Relaxed structures: Ga6SbAs5

In Ga6SbAs5, every Ga atom was replaced by Al or In. Each began in the structure of Ga6SbAs5, and the atoms and the lattice relaxed within its symmetry.

Ga6SbAs5 (Cm), relaxed in r2SCAN0:
{"group": "Cm", "cell": {"a": 6.999, "b": 12.128, "c": 7.077, "beta": 109.21}, "sites": [["As", "2a", 0.2317, 0, 0.7008], ["As", "4b", 0.1057, 0.3344, 0.3169], ["As", "4b", 0.2273, 0.3344, 0.6808], ["Ga", "2a", 0.1042, 0.5, 0.8143], ["Ga", "2a", 0.2123, 0.5, 0.1814], ["Ga", "4b", 0.1045, 0.17, 0.8141], ["Ga", "4b", 0.2355, 0.1766, 0.1825], ["Sb", "2a", 0.1058, 0, 0.3151]]}

Al6SbAs5 (Cm), relaxed in r2SCAN:
{"group": "Cm", "cell": {"a": 7.075, "b": 12.257, "c": 7.245, "beta": 108.94}, "sites": [["Al", "2a", 0.122, 0.5, 0.8137], ["Al", "2a", 0.2318, 0.5, 0.1922], ["Al", "4b", 0.0944, 0.1778, 0.8124], ["Al", "4b", 0.231, 0.1696, 0.1921], ["As", "2a", 0.1024, 0, 0.3011], ["As", "4b", 0.1063, 0.3342, 0.3191], ["As", "4b", 0.2264, 0.3343, 0.6804], ["Sb", "2a", 0.2274, 0, 0.6848]]}

Al6SbAs5 (Cm), relaxed in PBEsol:
{"group": "Cm", "cell": {"a": 7.056, "b": 12.226, "c": 7.236, "beta": 108.91}, "sites": [["Al", "2a", 0.1016, 0.5, 0.8078], ["Al", "2a", 0.2106, 0.5, 0.1856], ["Al", "4b", 0.1022, 0.1696, 0.8082], ["Al", "4b", 0.2392, 0.1781, 0.1871], ["As", "2a", 0.2307, 0, 0.6986], ["As", "4b", 0.1072, 0.3344, 0.3201], ["As", "4b", 0.2271, 0.3342, 0.6815], ["Sb", "2a", 0.1057, 0, 0.3142]]}

Al6SbAs5 (Cm), relaxed in r2SCAN0:
{"group": "Cm", "cell": {"a": 7.039, "b": 12.195, "c": 7.217, "beta": 108.94}, "sites": [["Al", "2a", 0.1217, 0.5, 0.8134], ["Al", "2a", 0.2315, 0.5, 0.1924], ["Al", "4b", 0.0949, 0.1776, 0.8122], ["Al", "4b", 0.2308, 0.1697, 0.1924], ["As", "2a", 0.1026, 0, 0.3024], ["As", "4b", 0.1066, 0.3343, 0.321], ["As", "4b", 0.2262, 0.3343, 0.6788], ["Sb", "2a", 0.227, 0, 0.683]]}

Al6SbAs5 (Cm), relaxed in HSE06:
{"group": "Cm", "cell": {"a": 7.073, "b": 12.254, "c": 7.243, "beta": 108.94}, "sites": [["Al", "2a", 0.1216, 0.5, 0.8138], ["Al", "2a", 0.2319, 0.5, 0.1921], ["Al", "4b", 0.0947, 0.1776, 0.8125], ["Al", "4b", 0.2309, 0.1697, 0.192], ["As", "2a", 0.1029, 0, 0.3024], ["As", "4b", 0.1066, 0.3343, 0.3204], ["As", "4b", 0.2261, 0.3343, 0.6792], ["Sb", "2a", 0.227, 0, 0.6837]]}

In6SbAs5 (Cm), relaxed in r2SCAN:
{"group": "Cm", "cell": {"a": 7.569, "b": 13.118, "c": 7.678, "beta": 109.12}, "sites": [["As", "2a", 0.2276, 0, 0.6888], ["As", "4b", 0.1101, 0.3343, 0.3299], ["As", "4b", 0.2229, 0.3343, 0.668], ["In", "2a", 0.1016, 0.5, 0.8034], ["In", "2a", 0.2168, 0.5, 0.1914], ["In", "4b", 0.1001, 0.17, 0.8034], ["In", "4b", 0.2386, 0.1759, 0.1926], ["Sb", "2a", 0.1106, 0, 0.3285]]}

In6SbAs5 (Cm), relaxed in PBEsol:
{"group": "Cm", "cell": {"a": 7.536, "b": 13.062, "c": 7.638, "beta": 109.12}, "sites": [["As", "2a", 0.2278, 0, 0.6897], ["As", "4b", 0.11, 0.3344, 0.3292], ["As", "4b", 0.2232, 0.3343, 0.6694], ["In", "2a", 0.1017, 0.5, 0.8035], ["In", "2a", 0.2166, 0.5, 0.1908], ["In", "4b", 0.1, 0.1699, 0.8036], ["In", "4b", 0.2387, 0.176, 0.1922], ["Sb", "2a", 0.1103, 0, 0.3273]]}

In6SbAs5 (Cm), relaxed in HSE06:
{"group": "Cm", "cell": {"a": 7.571, "b": 13.119, "c": 7.669, "beta": 109.17}, "sites": [["As", "2a", 0.1059, 0, 0.3118], ["As", "4b", 0.1104, 0.3343, 0.3322], ["As", "4b", 0.2232, 0.3343, 0.6698], ["In", "2a", 0.116, 0.5, 0.8081], ["In", "2a", 0.232, 0.5, 0.197], ["In", "4b", 0.0948, 0.1757, 0.8068], ["In", "4b", 0.2332, 0.1699, 0.197], ["Sb", "2a", 0.2228, 0, 0.6713]]}

Al6SbAs5 (Cm), held on the lattice of Ga6SbAs5, relaxed in r2SCAN:
{"group": "Cm", "cell": {"a": 7.042, "b": 12.202, "c": 7.104, "beta": 109.22}, "sites": [["Al", "2a", 0.1011, 0.5, 0.8071], ["Al", "2a", 0.2114, 0.5, 0.1865], ["Al", "4b", 0.1017, 0.1695, 0.8073], ["Al", "4b", 0.2396, 0.178, 0.188], ["As", "2a", 0.2312, 0, 0.7008], ["As", "4b", 0.1068, 0.3344, 0.3184], ["As", "4b", 0.2274, 0.3342, 0.6829], ["Sb", "2a", 0.1053, 0, 0.3125]]}

Al6SbAs5 (Cm), held on the lattice of Ga6SbAs5, relaxed in PBEsol:
{"group": "Cm", "cell": {"a": 7.021, "b": 12.171, "c": 7.095, "beta": 109.2}, "sites": [["Al", "2a", 0.1229, 0.5, 0.8143], ["Al", "2a", 0.2324, 0.5, 0.193], ["Al", "4b", 0.0934, 0.1784, 0.8124], ["Al", "4b", 0.2316, 0.1694, 0.1924], ["As", "2a", 0.1025, 0, 0.2998], ["As", "4b", 0.1057, 0.3342, 0.3162], ["As", "4b", 0.2262, 0.3345, 0.681], ["Sb", "2a", 0.2284, 0, 0.689]]}

Al6SbAs5 (Cm), held on the lattice of Ga6SbAs5, relaxed in HSE06:
{"group": "Cm", "cell": {"a": 7.062, "b": 12.235, "c": 7.124, "beta": 109.22}, "sites": [["Al", "2a", 0.1215, 0.5, 0.8135], ["Al", "2a", 0.2321, 0.5, 0.1928], ["Al", "4b", 0.0943, 0.1778, 0.812], ["Al", "4b", 0.2313, 0.1696, 0.1926], ["As", "2a", 0.1024, 0, 0.3003], ["As", "4b", 0.1061, 0.3343, 0.3185], ["As", "4b", 0.2265, 0.3344, 0.6806], ["Sb", "2a", 0.2277, 0, 0.686]]}
